CaMoMnP2 (I-4m2)

This crystal was built from CaCrMnP2 (I-4m2) by replacing Cr by Mo.

We optimised the atoms and lattice with plane-wave PBEsol in GPAW, keeping the symmetry. We then ran MS-PBEl (VASP) on the result. For comparison we relaxed it with the machine-learned potential PET-OMat-S and r2SCAN (VASP).

Computing times, on virtual CPUs of a shared Intel Xeon server
Method | k-points | One run
PBEsol (GPAW) | 11×11×11 | 2 min on 8 CPUs
MS-PBEl (VASP) | 11×11×11 | not given
r2SCAN (VASP) | 11×11×11 | not given
PET-OMat-S | n/a | under 1 s on 1 CPU
PBEsol+DMFT (w2dynamics) | 12×12×12 | not given
One run is the wall time to compute the 5-atom cell from scratch, at fixed geometry with those k-points, plus any analysis of its bands, orbitals and charges, which differs between methods. DMFT's k-points and times are for primitive cells, which can have fewer atoms, and one run covers its bands and all the iterations of its loop.

The formation energy's elemental references include antiferromagnetic fcc Mn and orthorhombic P. MS-PBEl is a meta-GGA “made simple”, meant for molecules on metals. The density of states is a broadened average over interpolated bands, and can be 20% or more from the value at the Fermi level itself. The spins were started parallel, and another order may lie lower.

Property | Method and value
Formation energy (eV/atom) | PBEsol gives −0.719, PET-OMat-S gives −0.690
Spin moment per atom (μB) | PBEsol gives 0.48, MS-PBEl gives 0.54, r2SCAN gives 0.63
Volume per atom (Å³) | PBEsol gives 16.06, PET-OMat-S gives 16.95
Bulk modulus (GPa) | PET-OMat-S gives 51
Density of states at E_F (states/eV per atom) | PBEsol gives 0.65, MS-PBEl gives 0.54, r2SCAN gives 0.49

It has no band gap in PBEsol, and the states at the Fermi level are mainly Mo d and Mn d. Dynamical mean-field theory (PBEsol+DMFT in w2dynamics; U = 6 eV and J = 0.76 eV on Mn d; U = 3.2 eV and J = 0.53 eV on Mo d; a static U of 2 eV on P p) describes the paramagnet at 600 K. Such results depend on U and J, and some true Mott insulators stay metals. The paramagnet is a bad metal, in which d electrons of Mn scatter too strongly to form quasiparticles, so it has no mass enhancement. It has unscreened d moments of up to 2.3 μB.

At 0 K, PET-OMat-S finds no imaginary vibration in a supercell of 40 atoms.

data_CaMoMnP2
_symmetry_space_group_name_H-M 'I-4m2'
_symmetry_Int_Tables_number 119
_cell_length_a 3.942
_cell_length_b 3.942
_cell_length_c 10.336
_cell_angle_alpha 90
_cell_angle_beta 90
_cell_angle_gamma 90
loop_
_atom_site_label
_atom_site_fract_x
_atom_site_fract_y
_atom_site_fract_z
P1 0 0 0.3769
Ca1 0 0 0
Mo1 0.5 0 0.25
Mn1 0 0.5 0.25